Relaxed structures: Nb6WZn

One point defect at a time was put into Nb6WZn: W-on-Zn antisite; Nb vacancy (8-fold site); W vacancy. The perfect cell has 32 atoms. Its lattice was held, and the atoms relaxed.

A neutral W-on-Zn antisite in Nb6WZn (I4/mmm), 32-atom cell, relaxed in r2SCAN:
{"group": "I4/mmm", "cell": {"a": 6.538, "c": 25.963}, "sites": [["Nb", "4e", 0, 0, 0.1258], ["Nb", "4e", 0, 0, 0.3717], ["Nb", "8g", 0, 0.5, 0.1242], ["Nb", "16m", 0.2476, 0.2476, 0.4388], ["Nb", "16m", 0.2491, 0.2491, 0.1887], ["W", "2b", 0, 0, 0.5], ["W", "4c", 0, 0.5, 0], ["W", "4e", 0, 0, 0.2496], ["Zn", "2a", 0, 0, 0], ["Zn", "4d", 0, 0.5, 0.25]]}

A neutral W-on-Zn antisite in Nb6WZn (I4/mmm), 32-atom cell, relaxed in PBEsol:
{"group": "I4/mmm", "cell": {"a": 6.496, "c": 25.629}, "sites": [["Nb", "4e", 0, 0, 0.1254], ["Nb", "4e", 0, 0, 0.3719], ["Nb", "8g", 0, 0.5, 0.1246], ["Nb", "16m", 0.2477, 0.2477, 0.4385], ["Nb", "16m", 0.2492, 0.2492, 0.1885], ["W", "2b", 0, 0, 0.5], ["W", "4c", 0, 0.5, 0], ["W", "4e", 0, 0, 0.2495], ["Zn", "2a", 0, 0, 0], ["Zn", "4d", 0, 0.5, 0.25]]}

A neutral Nb vacancy (8-fold site) in Nb6WZn (I4/mmm), 32-atom cell, relaxed in r2SCAN:
{"group": "I4mm", "cell": {"a": 6.538, "c": 25.963}, "sites": [["Nb", "2a", 0, 0, 0.1259], ["Nb", "2a", 0, 0, 0.6255], ["Nb", "2a", 0, 0, 0.8741], ["Nb", "4b", 0, 0.5, 0.1242], ["Nb", "4b", 0, 0.5, 0.3751], ["Nb", "8c", 0.2441, 0.2441, 0.4368], ["Nb", "8c", 0.2485, 0.2485, 0.0608], ["Nb", "8c", 0.2487, 0.2487, 0.3132], ["Nb", "8c", 0.2494, 0.2494, 0.6892], ["W", "2a", 0, 0, 0.2515], ["W", "2a", 0, 0, 0.7506], ["W", "4b", 0, 0.5, 0.4988], ["Zn", "2a", 0, 0, 0.5016], ["Zn", "2a", 0, 0, 0.9972], ["Zn", "4b", 0, 0.5, 0.2512]]}

A neutral Nb vacancy (8-fold site) in Nb6WZn (I4/mmm), 32-atom cell, relaxed in PBEsol:
{"group": "I4mm", "cell": {"a": 6.496, "c": 25.629}, "sites": [["Nb", "2a", 0, 0, 0.1255], ["Nb", "2a", 0, 0, 0.6252], ["Nb", "2a", 0, 0, 0.8747], ["Nb", "4b", 0, 0.5, 0.1246], ["Nb", "4b", 0, 0.5, 0.3747], ["Nb", "8c", 0.2439, 0.2439, 0.4368], ["Nb", "8c", 0.2486, 0.2486, 0.0611], ["Nb", "8c", 0.2488, 0.2488, 0.3133], ["Nb", "8c", 0.2493, 0.2493, 0.6889], ["W", "2a", 0, 0, 0.2515], ["W", "2a", 0, 0, 0.7506], ["W", "4b", 0, 0.5, 0.499], ["Zn", "2a", 0, 0, 0.5019], ["Zn", "2a", 0, 0, 0.9973], ["Zn", "4b", 0, 0.5, 0.251]]}

A neutral W vacancy in Nb6WZn (I4/mmm), 32-atom cell, relaxed in r2SCAN:
{"group": "I4/mmm", "cell": {"a": 6.538, "c": 25.963}, "sites": [["Nb", "4e", 0, 0, 0.1245], ["Nb", "4e", 0, 0, 0.3759], ["Nb", "8g", 0, 0.5, 0.1232], ["Nb", "16m", 0.2463, 0.2463, 0.0603], ["Nb", "16m", 0.2493, 0.2493, 0.3126], ["W", "2b", 0, 0, 0.5], ["W", "4d", 0, 0.5, 0.25], ["Zn", "4c", 0, 0.5, 0], ["Zn", "4e", 0, 0, 0.2498]]}

A neutral W vacancy in Nb6WZn (I4/mmm), 32-atom cell, relaxed in PBEsol:
{"group": "I4/mmm", "cell": {"a": 6.496, "c": 25.629}, "sites": [["Nb", "4e", 0, 0, 0.1242], ["Nb", "4e", 0, 0, 0.3756], ["Nb", "8g", 0, 0.5, 0.123], ["Nb", "16m", 0.2467, 0.2467, 0.0603], ["Nb", "16m", 0.2495, 0.2495, 0.3129], ["W", "2b", 0, 0, 0.5], ["W", "4d", 0, 0.5, 0.25], ["Zn", "4c", 0, 0.5, 0], ["Zn", "4e", 0, 0, 0.2498]]}

A neutral W vacancy in Nb6WZn (I4/mmm), 32-atom cell, relaxed in r2SCAN+SOC:
{"group": "I4/mmm", "cell": {"a": 6.54, "c": 25.961}, "sites": [["Nb", "4e", 0, 0, 0.1246], ["Nb", "4e", 0, 0, 0.376], ["Nb", "8g", 0, 0.5, 0.1232], ["Nb", "16m", 0.2462, 0.2462, 0.0603], ["Nb", "16m", 0.2493, 0.2493, 0.3126], ["W", "2b", 0, 0, 0.5], ["W", "4d", 0, 0.5, 0.25], ["Zn", "4c", 0, 0.5, 0], ["Zn", "4e", 0, 0, 0.2498]]}
